Relaxed structures: Pb3C2Ge

One point defect at a time was put into Pb3C2Ge: Pb vacancy (next to 1 C); Ge vacancy. The perfect cell has 24 atoms. Its lattice was held, and the atoms relaxed.

A neutral Pb vacancy (next to 1 C) in Pb3C2Ge (P3m1), 24-atom cell, relaxed in PBE:
{"group": "P3m1", "cell": {"a": 7.965, "c": 10.33}, "sites": [["C", "1a", 0, 0, 0.324], ["C", "1b", "1/3", "2/3", 0.0097], ["C", "3d", 0.0019, 0.501, 0.3088], ["C", "3d", 0.3323, 0.1662, 0.0147], ["Ge", "1c", "2/3", "1/3", 0.6536], ["Ge", "3d", 0.2221, 0.4443, 0.6653], ["Pb", "1a", 0, 0, 0.0948], ["Pb", "1c", "2/3", "1/3", 0.3732], ["Pb", "3d", 0.0091, 0.5045, 0.0804], ["Pb", "3d", 0.1693, 0.3385, 0.39], ["Pb", "3d", 0.3098, 0.1549, 0.791]]}

A neutral Ge vacancy in Pb3C2Ge (P3m1), 24-atom cell, relaxed in PBE:
{"group": "P3m1", "cell": {"a": 7.965, "c": 10.33}, "sites": [["C", "1a", 0, 0, 0.009], ["C", "1c", "2/3", "1/3", 0.2987], ["C", "3d", 0.0024, 0.5012, 0.0217], ["C", "3d", 0.1697, 0.3394, 0.3197], ["Ge", "3d", 0.4355, 0.2177, 0.6427], ["Pb", "1a", 0, 0, 0.7838], ["Pb", "1b", "1/3", "2/3", 0.4172], ["Pb", "1c", "2/3", "1/3", 0.0758], ["Pb", "3d", 0.0618, 0.5309, 0.8006], ["Pb", "3d", 0.1655, 0.3311, 0.0936], ["Pb", "3d", 0.3361, 0.168, 0.3747]]}
